Computed properties of CaUSi4 (Pmma)

CaUSi4 was built from USi2 (I41/amd) by making a 2 + 2 superlattice of U and Ca (001) planes.

We optimised the atoms and lattice with plane-wave PBEsol in our DFT code, keeping the symmetry. We then ran PBEsol+SOC (VASP) on the result.

Computing times, on virtual CPUs of a shared AMD EPYC server
Method | k-points | One run
PBEsol (our DFT code) | 8×8×2 | 2.1 min on 1 CPU
PBEsol+SOC (VASP) | 8×8×2 | not given
mTASK (VASP) | 8×8×2 | not given
r2SCAN (our DFT code) | 8×8×2 | 84 s on 4 CPUs
One run is the wall time to compute the 12-atom cell from scratch, at fixed geometry with those k-points, plus any analysis of its bands, orbitals and charges, which differs between methods.

In compounds of U, Np and Pu the orbital moment opposes the spin and is usually the larger, so a spin moment doesn't compare with a measured moment. Several 5f metals to which DFT gives moments, such as δ-Pu and UAl2, really have no magnetic order. Spin-orbit coupling is strong in a 5f shell, and a method leaves it out unless its name or settings say otherwise. PBEsol: Without a Hubbard U, the 5f levels lie too near the Fermi level, and PBEsol's volumes for magnetic 5f compounds are typically 4 to 5% below the measured ones. PBEsol+SOC: Without a Hubbard U, the 5f levels lie too near the Fermi level. Bulk CaUSi4 (2 + 2 superlattice) was computed with parallel spins. At its relaxed geometry under PBEsol, the lower of two antiparallel starts ends about 45 meV per magnetic atom lower, so the moment, gap and stability given are not the ground state's.

The crystal is orthorhombic (Pmma). Its primitive cell in fractional coordinates:
a, b, c = 3.913, 3.988, 14.021 Å; α, β, γ = 90°, 90°, 90°
Si 0.5 0.5 0.4202
Si 0 0 0.9164
Si 0 0.5 0.3298
Si 0.5 0 0.8336
Si 0 0.5 0.1619
Si 0.5 0 0.6714
Si 0 0 0.0786
Si 0.5 0.5 0.5881
Ca 0.5 0 0.2474
Ca 0 0 0.5026
U 0 0.5 0.7531
U 0.5 0.5 0.9969

Formation energy (eV/atom): PBEsol gives −0.334
Spin moment per atom (μB): PBEsol gives 0.22, PBEsol+SOC gives 0.18
Volume per atom (Å³): PBEsol gives 18.23
Bulk modulus (GPa): PBEsol gives 96

It has no band gap in PBEsol. r2SCAN in our DFT code disagrees on the spin moment per atom, giving 0.44 μB. mTASK in the program VASP disagrees on the spin moment per atom, giving 0.43 μB.

At 0 K, PBEsol finds no imaginary vibration at the zone centre.